Relaxed structures: HfZrCrN3

One point defect at a time was put into HfZrCrN3: N vacancy (next to 3 Cr and 3 Hf); Cr-on-Zr antisite; N interstitial. The perfect cell has 36 atoms. Its lattice was held, and the atoms relaxed.

A neutral N vacancy (next to 3 Cr and 3 Hf) in HfZrCrN3 (P3m1), 36-atom cell, spin-polarized, relaxed in PBE:
{"group": "P31m", "cell": {"a": 5.51, "c": 14.864}, "sites": [["Cr", "3c", 0, 0.3337, 0.8341], ["Cr", "3c", 0, 0.3385, 0.3283], ["Hf", "3c", 0, 0.6631, 0.4912], ["Hf", "3c", 0, 0.6662, 0.9923], ["N", "1a", 0, 0, 0.9087], ["N", "2b", "1/3", "2/3", 0.4075], ["N", "2b", "1/3", "2/3", 0.9085], ["N", "3c", 0, 0.3326, 0.0814], ["N", "3c", 0, 0.3336, 0.5801], ["N", "3c", 0, 0.6675, 0.7616], ["N", "3c", 0, 0.6728, 0.2659], ["Zr", "1a", 0, 0, 0.1772], ["Zr", "1a", 0, 0, 0.6734], ["Zr", "2b", "1/3", "2/3", 0.177], ["Zr", "2b", "1/3", "2/3", 0.6707]]}

A neutral Cr-on-Zr antisite in HfZrCrN3 (P3m1), 36-atom cell, spin-polarized, relaxed in PBE:
{"group": "P31m", "cell": {"a": 5.51, "c": 14.864}, "sites": [["Cr", "1a", 0, 0, 0.1669], ["Cr", "3c", 0, 0.3288, 0.3314], ["Cr", "3c", 0, 0.3326, 0.8338], ["Hf", "3c", 0, 0.6658, 0.4923], ["Hf", "3c", 0, 0.6688, 0.994], ["N", "1a", 0, 0, 0.4075], ["N", "1a", 0, 0, 0.9102], ["N", "2b", "1/3", "2/3", 0.407], ["N", "2b", "1/3", "2/3", 0.9105], ["N", "3c", 0, 0.3305, 0.0824], ["N", "3c", 0, 0.3333, 0.5809], ["N", "3c", 0, 0.6665, 0.7634], ["N", "3c", 0, 0.6852, 0.257], ["Zr", "1a", 0, 0, 0.674], ["Zr", "2b", "1/3", "2/3", 0.1763], ["Zr", "2b", "1/3", "2/3", 0.6741]]}

A neutral N interstitial in HfZrCrN3 (P3m1), 36-atom cell, spin-polarized, relaxed in PBE:
37
Lattice="0 -5.5102 0 -4.772 -2.7551 0 0 0 -14.8641" pbc="T T T"
N -1.632 -4.63 -13.626
N -3.216 -1.868 -13.624
N -0.033 -1.871 -13.624
Zr -3.189 -3.697 -12.254
Zr -0.007 -3.691 -12.264
Zr -1.603 -0.934 -12.254
N -3.166 -5.515 -10.985
N -4.756 -2.758 -10.986
N -1.574 -2.76 -10.986
Cr -4.733 -4.584 -10.012
Cr -1.548 -4.581 -10.001
Cr -3.143 -1.828 -10.012
N -4.702 -6.402 -8.873
N -3.105 -3.638 -8.876
N -1.51 -0.891 -8.876
Hf -3.081 -5.466 -7.629
Hf -4.672 -2.717 -7.638
Hf -1.496 -2.708 -7.638
N -3.069 -7.254 -6.395
N -4.623 -4.562 -6.395
N -1.476 -4.539 -6.34
Zr -4.643 -6.368 -4.972
Zr -3.083 -3.477 -4.987
Zr -1.36 -0.952 -4.987
N -2.76 -5.281 -3.932
N -4.722 -2.809 -3.527
N -1.601 -2.706 -3.527
N -3.704 -5.825 -3.144
Cr -1.462 -4.531 -2.567
Cr -3.247 -2.004 -2.357
Cr -0.166 -1.83 -2.357
N -1.686 -6.426 -1.312
N -3.215 -3.778 -1.312
N -0.105 -3.748 -1.221
Hf -3.236 -5.556 -0.113
Hf -1.667 -2.802 -0.063
Hf -0.067 -0.063 -0.063
